Computed properties of Rh3Zn2As (P-3m1)

This crystal was modelled from Rh3Zn2Sb (P-3m1) by replacing Sb by As.

The geometry is from r2SCAN (VASP, 450 eV cutoff) under symmetry constraints. Single-point runs followed with the hybrid HSE06 (VASP) and RPA@r2SCAN (VASP). Values from the machine-learned potential PET-OMAD-S follow a separate relaxation.

Computing times, on virtual CPUs of a shared Intel Xeon server
Method | k-points | One run
r2SCAN (VASP) | 10×10×7 | not given
r2SCAN (GPAW) | 10×10×7 | 2.8 min on 8 CPUs
rSCAN (VASP) | 10×10×7 | not given
r2SCAN-L (VASP) | 10×10×7 | not given
HSE06 (VASP) | 8×8×6 | not given
RPA@r2SCAN (VASP) | n/a | not given
PET-OMAD-S | n/a | under 1 s on 1 CPU
One run is the wall time to compute the 6-atom cell from scratch, at fixed geometry with those k-points, plus any analysis of its bands, orbitals and charges, which differs between methods. HSE06 (VASP) takes its exact exchange from every second k-point along each axis. The RPA's time for a cell covers about twenty starts of its program, on the primitive cell and several k-meshes, which count as one run.

The RPA's numerical error is about 5 meV per atom in a crystal with a clear gap and 15 in one without, or at times three times that, so it doesn't resolve smaller differences. HSE06 tends to make a metal's bands too wide and its moments too large, so a GGA is often nearer to measurement. The density of states is a broadened average over interpolated bands, and can be 20% or more from the value at the Fermi level itself.

The crystal is trigonal (P-3m1). Its primitive cell in POSCAR format:
Rh3Zn2As
1.0
2.1289 0 3.6873
2.1289 0 -3.6873
0 5.2121 0
Zn Rh As
2 3 1
Direct
0.3333 0.6667 0.8575
0.6667 0.3333 0.1425
0 0 0
0.3333 0.6667 0.35
0.6667 0.3333 0.65
0 0 0.5

Property | Method and value
Formation energy (eV/atom) | r2SCAN gives −0.447, RPA@r2SCAN gives −0.463, PET-OMAD-S gives −0.433
Volume per atom (Å³) | r2SCAN gives 13.64, PET-OMAD-S gives 13.37
Bulk modulus (GPa) | PET-OMAD-S gives 189
Density of states at E_F (states/eV per atom) | r2SCAN gives 0.39, HSE06 gives 0.26
Highest phonon at Γ (cm⁻¹) | PET-OMAD-S gives 231

It has no band gap in r2SCAN, and the states at the Fermi level are mainly Rh d. It has none in HSE06 either.

At 0 K, local-orbital PBEsol in the program SIESTA finds no imaginary vibration at the zone centre.